Relaxed structures: Mn

Films of Mn were cut with (0001) or (10-10) faces. Each has the bulk's composition, and bare surfaces. The in-plane lattice was held at the bulk's, and all atoms relaxed.

The (0001) surface of Mn (P63/mmc), 9.9 Å film, relaxed in PBEsol:
5
Lattice="2.4531 0 0 -1.2265 2.1244 0 0 0 20.9196" pbc="T T F"
Mn 0 1.416 6.565
Mn 0 0 8.445
Mn 1.227 0.708 10.46
Mn 0 0 12.475
Mn 0 1.416 14.354

The (10-10) surface of Mn (P63/mmc), 8.5 Å film, spin-polarized, relaxed in PBEsol (doubtful):
16
Lattice="2.4531 0 0 0 7.9196 0 0 0 20.7895" pbc="T T F"
Mn 0 1.98 6.562
Mn 1.227 3.979 7.297
Mn 1.227 7.9 7.297
Mn 0 5.94 7.887
Mn 1.227 1.98 8.63
Mn 0 0.042 9.338
Mn 0 3.918 9.338
Mn 1.227 5.94 9.964
Mn 0 1.98 10.826
Mn 1.227 4.002 11.451
Mn 1.227 7.878 11.451
Mn 0 5.94 12.159
Mn 1.227 1.98 12.903
Mn 0 0.02 13.493
Mn 0 3.94 13.493
Mn 1.227 5.94 14.227
